Crystal record: CdIn2GeO4 (P-3m1)

This crystal was built from MgCu2SnO4 (P-3m1; itself made from CuGaO2 by substitution) by replacing Mg by Cd, then replacing Cu by In, then replacing Sn by Ge.

PBE+D3(BJ): plane-wave DFT, gave the structure
r2SCAN+rVV10: meta-GGA DFT, relaxed for itself

Computing times, on virtual CPUs of a shared Intel Xeon (Granite Rapids) server
Method | k-points | One run
PBE+D3(BJ) | 13×13×2 | 67 s on 1 CPU
r2SCAN+rVV10 | 13×13×2 | 47 s on 1 CPU
One run is the wall time to compute the 8-atom cell from scratch, at fixed geometry with those k-points, plus any analysis of its bands, orbitals and charges, which differs between methods.

A machine-learned potential finds that this structure, once disturbed, distorts and gains at least 84 meV per atom. The density of states is a broadened average over interpolated bands, and can be 20% or more from the value at the Fermi level itself.

Formation energy (eV/atom): PBE+D3(BJ) gives −0.896, r2SCAN+rVV10 gives −1.047
Volume per atom (Å³): PBE+D3(BJ) gives 15.37, r2SCAN+rVV10 gives 15.00
Density of states at E_F (states/eV per atom): PBE+D3(BJ) gives 0.29, r2SCAN+rVV10 gives 0.21

It has no band gap in PBE+D3(BJ), and the states at the Fermi level are mainly O p.

{"space_group": "P-3m1 (No. 164)", "abc_angstrom": [3.113, 3.113, 14.652], "angles": [90, 90, 120], "sites": [["O", "2d", 0.3333, 0.6667, 0.4371], ["O", "2d", 0.3333, 0.6667, 0.0921], ["Cd", "1a", 0, 0, 0], ["In", "2d", 0.3333, 0.6667, 0.2315], ["Ge", "1b", 0, 0, 0.5]]}